Relaxed structures: BiAlO3

In BiAlO3, a fraction x of the Al atoms was replaced by Sc. Every composition used one cell of 10 atoms with 2 of these sites, and the atoms and the lattice relaxed.

Bi2ScAlO6 (R3), relaxed in r2SCAN (VASP):
{"group": "R3", "cell": {"a": 5.565, "c": 13.901}, "sites": [["Al", "3a", 0, 0, 0.2803], ["Bi", "3a", 0, 0, 0.498], ["Bi", "3a", 0, 0, 0.9967], ["O", "9b", 0.0014, 0.5607, 0.5465], ["O", "9b", 0.0313, 0.4531, 0.0391], ["Sc", "3a", 0, 0, 0.7755]]}

Bi2ScAlO6 (R3), relaxed in TM (VASP):
{"group": "R3", "cell": {"a": 5.562, "c": 13.764}, "sites": [["Al", "3a", 0, 0, 0.7197], ["Bi", "3a", 0, 0, 0.4973], ["Bi", "3a", 0, 0, 0.9985], ["O", "9b", 0.0006, 0.5633, 0.4553], ["O", "9b", 0.1164, 0.3641, 0.2958], ["Sc", "3a", 0, 0, 0.224]]}

BiScO3 (R3c), relaxed in TM (VASP):
{"group": "R3c", "cell": {"a": 5.758, "c": 14.292}, "sites": [["Bi", "6a", 0, 0, 0.0046], ["O", "18b", 0.0927, 0.3585, 0.289], ["Sc", "6a", 0, 0, 0.2249]]}
